Relaxed structures: BiAlF6

In BiAlF6, one Bi atom in 4 was replaced by Ge, Sn or Hf. All runs used one cell of 32 atoms, in which the atoms and the lattice relaxed.

BiAlF6 (R-3), relaxed in r2SCAN+rVV10:
{"group": "R-3", "cell": {"a": 5.069, "c": 14.184}, "sites": [["Al", "3b", 0, 0, 0.5], ["Bi", "3a", 0, 0, 0], ["F", "18f", 0.0138, 0.7173, 0.426]]}

BiAlF6 (R-3), relaxed in HISS:
{"group": "R-3", "cell": {"a": 5.544, "c": 14.058}, "sites": [["Al", "3b", 0, 0, 0.5], ["Bi", "3a", 0, 0, 0], ["F", "18f", 0.0409, 0.6011, 0.2408]]}

Ge substituting for Bi in BiAlF6 (R-3), 1 in 4, spin-polarized, relaxed in r2SCAN:
{"group": "R-3", "cell": {"a": 10.256, "c": 14.002}, "sites": [["Al", "3b", 0, 0, 0.5], ["Al", "9d", 0, 0.5, 0.5], ["Bi", "9e", 0, 0.5, 0], ["F", "18f", 0.0056, 0.1458, 0.5754], ["F", "18f", 0.0063, 0.3209, 0.7749], ["F", "18f", 0.034, 0.8377, 0.7526], ["F", "18f", 0.0422, 0.1792, 0.9176], ["Ge", "3a", 0, 0, 0]]}

Ge substituting for Bi in BiAlF6 (R-3), 1 in 4, spin-polarized, relaxed in PBEsol:
{"group": "R-3", "cell": {"a": 10.542, "c": 13.896}, "sites": [["Al", "3b", 0, 0, 0.5], ["Al", "9d", 0, 0.5, 0.5], ["Bi", "9e", 0, 0.5, 0], ["F", "18f", 0.0043, 0.8619, 0.4243], ["F", "18f", 0.0043, 0.3107, 0.7757], ["F", "18f", 0.0342, 0.8278, 0.7498], ["F", "18f", 0.0519, 0.1774, 0.9169], ["Ge", "3a", 0, 0, 0]]}

Ge substituting for Bi in BiAlF6 (R-3), 1 in 4, spin-polarized, relaxed in r2SCAN+rVV10:
{"group": "R-3", "cell": {"a": 10.02, "c": 14.023}, "sites": [["Al", "3b", 0, 0, 0.5], ["Al", "9d", 0, 0.5, 0.5], ["Bi", "9e", 0, 0.5, 0], ["F", "18f", 0.0038, 0.345, 0.4406], ["F", "18f", 0.0133, 0.1521, 0.5754], ["F", "18f", 0.0339, 0.1804, 0.9181], ["F", "18f", 0.034, 0.8457, 0.7539], ["Ge", "3a", 0, 0, 0]]}

Ge substituting for Bi in BiAlF6 (R-3), 1 in 4, spin-polarized, relaxed in HSE06:
{"group": "R-3", "cell": {"a": 10.813, "c": 13.819}, "sites": [["Al", "3b", 0, 0, 0.5], ["Al", "9d", 0, 0.5, 0.5], ["Bi", "9e", 0, 0.5, 0], ["F", "18f", 0.002, 0.2963, 0.7784], ["F", "18f", 0.0143, 0.8712, 0.4243], ["F", "18f", 0.0364, 0.8157, 0.7466], ["F", "18f", 0.0678, 0.1755, 0.9161], ["Ge", "3a", 0, 0, 0]]}

Ge substituting for Bi in BiAlF6 (R-3), 1 in 4, spin-polarized, relaxed in HISS:
{"group": "R-3", "cell": {"a": 10.823, "c": 13.753}, "sites": [["Al", "3b", 0, 0, 0.5], ["Al", "9d", 0, 0.5, 0.5], ["Bi", "9e", 0, 0.5, 0], ["F", "18f", 0.0001, 0.7086, 0.2195], ["F", "18f", 0.0161, 0.8729, 0.4242], ["F", "18f", 0.038, 0.8132, 0.7449], ["F", "18f", 0.0742, 0.175, 0.9159], ["Ge", "3a", 0, 0, 0]]}

Sn substituting for Bi in BiAlF6 (R-3), 1 in 4, spin-polarized, relaxed in r2SCAN:
{"group": "R-3", "cell": {"a": 10.347, "c": 14.104}, "sites": [["Al", "3b", 0, 0, 0.5], ["Al", "9d", 0, 0.5, 0.5], ["Bi", "9e", 0, 0.5, 0], ["F", "18f", 0.0011, 0.1428, 0.5745], ["F", "18f", 0.0066, 0.3556, 0.433], ["F", "18f", 0.0283, 0.8341, 0.7564], ["F", "18f", 0.0329, 0.1862, 0.9123], ["Sn", "3a", 0, 0, 0]]}

Sn substituting for Bi in BiAlF6 (R-3), 1 in 4, spin-polarized, relaxed in PBEsol:
{"group": "R-3", "cell": {"a": 10.63, "c": 14.031}, "sites": [["Al", "3b", 0, 0, 0.5], ["Al", "9d", 0, 0.5, 0.5], ["Bi", "9e", 0, 0.5, 0], ["F", "18f", 0.009, 0.8653, 0.4251], ["F", "18f", 0.0144, 0.3171, 0.766], ["F", "18f", 0.0271, 0.8239, 0.7552], ["F", "18f", 0.0409, 0.1844, 0.9119], ["Sn", "3a", 0, 0, 0]]}

Sn substituting for Bi in BiAlF6 (R-3), 1 in 4, spin-polarized, relaxed in r2SCAN+rVV10:
{"group": "R-3", "cell": {"a": 10.099, "c": 14.109}, "sites": [["Al", "3b", 0, 0, 0.5], ["Al", "9d", 0, 0.5, 0.5], ["Bi", "9e", 0, 0.5, 0], ["F", "18f", 0.0019, 0.6517, 0.5672], ["F", "18f", 0.0095, 0.1498, 0.5746], ["F", "18f", 0.0253, 0.1877, 0.9126], ["F", "18f", 0.0292, 0.8427, 0.757], ["Sn", "3a", 0, 0, 0]]}

Sn substituting for Bi in BiAlF6 (R-3), 1 in 4, spin-polarized, relaxed in HSE06:
{"group": "R-3", "cell": {"a": 10.958, "c": 13.987}, "sites": [["Al", "3b", 0, 0, 0.5], ["Al", "9d", 0, 0.5, 0.5], ["Bi", "9e", 0, 0.5, 0], ["F", "18f", 0.0122, 0.3013, 0.7677], ["F", "18f", 0.0225, 0.8778, 0.4252], ["F", "18f", 0.0276, 0.8094, 0.7535], ["F", "18f", 0.0572, 0.1828, 0.9115], ["Sn", "3a", 0, 0, 0]]}

Sn substituting for Bi in BiAlF6 (R-3), 1 in 4, spin-polarized, relaxed in HISS:
{"group": "R-3", "cell": {"a": 10.993, "c": 13.942}, "sites": [["Al", "3b", 0, 0, 0.5], ["Al", "9d", 0, 0.5, 0.5], ["Bi", "9e", 0, 0.5, 0], ["F", "18f", 0.0109, 0.2968, 0.7688], ["F", "18f", 0.0255, 0.8805, 0.4252], ["F", "18f", 0.0283, 0.806, 0.7526], ["F", "18f", 0.0624, 0.1822, 0.9115], ["Sn", "3a", 0, 0, 0]]}

Hf substituting for Bi in BiAlF6 (R-3), 1 in 4, spin-polarized, relaxed in r2SCAN:
{"group": "R-3", "cell": {"a": 10.59, "c": 14.456}, "sites": [["Al", "3b", 0, 0, 0.5], ["Al", "9d", 0, 0.5, 0.5], ["Bi", "9e", 0, 0.5, 0], ["F", "18f", 0.0069, 0.7104, 0.2085], ["F", "18f", 0.0157, 0.8708, 0.4264], ["F", "18f", 0.037, 0.8302, 0.7533], ["F", "18f", 0.0768, 0.1797, 0.9217], ["Hf", "3a", 0, 0, 0]]}

Hf substituting for Bi in BiAlF6 (R-3), 1 in 4, spin-polarized, relaxed in PBEsol:
{"group": "R-3", "cell": {"a": 10.762, "c": 14.386}, "sites": [["Al", "3b", 0, 0, 0.5], ["Al", "9d", 0, 0.5, 0.5], ["Bi", "9e", 0, 0.5, 0], ["F", "18f", 0.0058, 0.715, 0.21], ["F", "18f", 0.0221, 0.8757, 0.4262], ["F", "18f", 0.0366, 0.823, 0.7517], ["F", "18f", 0.0795, 0.177, 0.9212], ["Hf", "3a", 0, 0, 0]]}

Hf substituting for Bi in BiAlF6 (R-3), 1 in 4, spin-polarized, relaxed in r2SCAN+rVV10:
{"group": "R-3", "cell": {"a": 10.097, "c": 14.553}, "sites": [["Al", "3b", 0, 0, 0.5], ["Al", "9d", 0, 0.5, 0.5], ["Bi", "9e", 0, 0.5, 0], ["F", "18f", 0.003, 0.3196, 0.7814], ["F", "18f", 0.0055, 0.1463, 0.5741], ["F", "18f", 0.0333, 0.8467, 0.7595], ["F", "18f", 0.0434, 0.1811, 0.9215], ["Hf", "3a", 0, 0, 0]]}
